Relaxed structures: AlCu

Films of AlCu with (100) faces were cut to different thicknesses. Each has the bulk's composition, and bare surfaces. The in-plane lattice was held at the bulk's, and all atoms relaxed.

The (100) surface of AlCu (C2/m), 6.0 Å film, relaxed in PBE (VASP):
12
Lattice="6.9257 0 0 0 4.1011 0 0 0 17.9829" pbc="T T F"
Al 5.091 0 6.633
Cu 3.686 2.051 6.803
Al 2.525 0 7.677
Cu 1.264 2.051 7.742
Al 5.716 2.051 8.236
Cu 0.065 0 8.532
Cu 3.347 2.051 9.451
Al 4.621 0 9.747
Cu 2.148 0 10.24
Al 0.886 2.051 10.306
Cu 6.651 0 11.18
Al 5.246 2.051 11.35

The (100) surface of AlCu (C2/m), 11.0 Å film, relaxed in PBE (VASP):
22
Lattice="6.9257 0 0 0 4.1011 0 0 0 22.9658" pbc="T T F"
Al 5.112 0 6.627
Cu 3.679 2.051 6.699
Al 2.5 0 7.659
Cu 1.19 2.051 7.67
Al 5.672 2.051 8.235
Cu 0.071 0 8.684
Cu 3.32 2.051 9.132
Al 4.777 0 9.939
Al 0.748 2.051 10.241
Cu 2.248 0 10.361
Cu 6.892 0 11.483
Al 3.429 2.051 11.483
Cu 4.609 0 12.605
Al 6.109 2.051 12.725
Al 2.081 0 13.027
Cu 3.538 2.051 13.834
Cu 6.787 0 14.282
Al 1.185 2.051 14.731
Al 4.358 0 15.307
Cu 5.668 2.051 15.296
Al 1.745 0 16.339
Cu 3.178 2.051 16.266

The (100) surface of AlCu (C2/m), 15.9 Å film, relaxed in PBE (VASP):
32
Lattice="6.9257 0 0 0 4.1011 0 0 0 27.9487" pbc="T T F"
Al 5.088 0 6.696
Cu 3.674 2.051 6.722
Al 2.484 0 7.68
Cu 1.175 2.051 7.684
Al 5.661 2.051 8.265
Cu 0.064 0 8.72
Cu 3.305 2.051 9.15
Al 4.751 0 9.938
Al 0.765 2.051 10.252
Cu 2.254 0 10.404
Cu 6.869 0 11.459
Al 3.413 2.051 11.506
Cu 4.562 0 12.589
Al 6.081 2.051 12.704
Al 2.068 0 13.039
Cu 3.541 2.051 13.895
Cu 6.763 0 14.054
Al 1.309 2.051 14.91
Al 4.222 0 15.244
Cu 5.741 2.051 15.36
Al 6.89 0 16.443
Cu 3.434 2.051 16.49
Cu 1.123 2.051 17.545
Al 2.612 0 17.696
Al 5.552 2.051 18.011
Cu 0.072 0 18.799
Cu 3.314 2.051 19.229
Al 4.642 0 19.684
Cu 2.203 0 20.265
Al 0.893 2.051 20.269
Cu 6.629 0 21.227
Al 5.216 2.051 21.253
